Crystal record: Li2LaAlO4 (I-42m)

The starting structure is a calculated one from the Alexandria database (agm004773752).

r2SCAN: meta-GGA DFT (VASP), gave the structure
G0W0@PBEsol: many-body GW (VASP), at the r2SCAN geometry

Computing times, on virtual CPUs of a shared Intel Xeon server
Method | k-points | One run
r2SCAN (VASP) | 7×7×7 | 2.2 min on 1 CPU
mBJ (VASP) | 7×7×7 | 3.6 min on 1 CPU
HSE03 (VASP) | 4×4×4 | 3.3 min on 12 CPUs
HSE06 (VASP) | 4×4×4 | 3.3 min on 12 CPUs
G0W0@PBEsol (VASP) | 4×4×4 | 6.8 min on 16 CPUs
evGW0@r2SCAN (VASP) | 4×4×4 | 12 min on 16 CPUs
RPA@r2SCAN (VASP) | n/a | 34 min on 8 CPUs
G0W0+BSE (VASP) | 5×5×5 | 10 min on 16 CPUs
One run is the wall time to compute the 8-atom cell from scratch, at fixed geometry with those k-points, plus any analysis of its bands, orbitals and charges, which differs between methods. The time of a method with +BSE in its name includes its semilocal bands and screening, but not the run whose gap it borrows. The RPA's time for a cell covers about twenty starts of its program, on the primitive cell and several k-meshes, which count as one run.

The G0W0@PBEsol gap is rough, as its basis and k-mesh aren't fully converged. For the thermal conductivity, force constants were fitted to randomly displaced supercells, with k-meshes of their own, for the phonons' Boltzmann equation with three-phonon, four-phonon and isotope scattering. The crystal is perfect, ordered and at its 0 K volume, and conduction and scattering by electrons are left out. With r2SCAN or PBEsol, half of about 90 measured crystals came within a fifth and nine in ten within a factor of 2, not counting the softest and most anharmonic, for which no value is given. Heat that tunnels between modes is added, by Wigner's formula. Where no program gave Born charges under r2SCAN, PBEsol's were used, which in eleven tests changed a value by up to 4%. A random alloy can conduct several times less than an ordered one, and tens of times less if its masses differ widely.

Property | Method and value
Band gap (eV) | r2SCAN gives 5.37, G0W0@PBEsol gives 6.92
Formation energy (eV/atom) | r2SCAN gives −3.060
Volume per atom (Å³) | r2SCAN gives 11.20
Mean lattice thermal conductivity at 300 K (W/(m K)) | r2SCAN gives 5.3

In r2SCAN the gap is indirect; the valence edge is mainly O p. The self-consistent evGW0@r2SCAN in the program VASP gives a band gap of 7.53 eV. TASK in the program VASP has no result, as it failed a test of convergence.

At 0 K, PBEsol in the program VASP finds no imaginary vibration at the zone centre, though the machine-learned potential PET-OMAD-S finds it unstable, with imaginary vibration at the zone centre (down to 128i cm⁻¹). The RPA's numerical error is about 5 meV per atom in a crystal with a clear gap and 15 in one without, or at times three times that, so it doesn't resolve smaller differences. In RPA@r2SCAN (VASP), at the r2SCAN geometry, this crystal's formation energy from the elements is −3.011 eV/atom.

The crystal is tetragonal (I-42m). Its primitive cell in JSON:
{"lattice_angstrom": [[-2.5936, 2.5936, 3.3298], [2.5936, -2.5936, 3.3298], [2.5936, 2.5936, -3.3298]], "species": ["Li", "Li", "O", "O", "O", "O", "Al", "La"], "fractional": [[0.75, 0.25, 0.5], [0.25, 0.75, 0.5], [0.5483, 0.5483, 0.3983], [0.4517, 0.85, 0.0], [0.15, 0.15, 0.6017], [0.85, 0.4517, 0.0], [0.5, 0.5, 0.0], [0.0, 0.0, 0.0]]}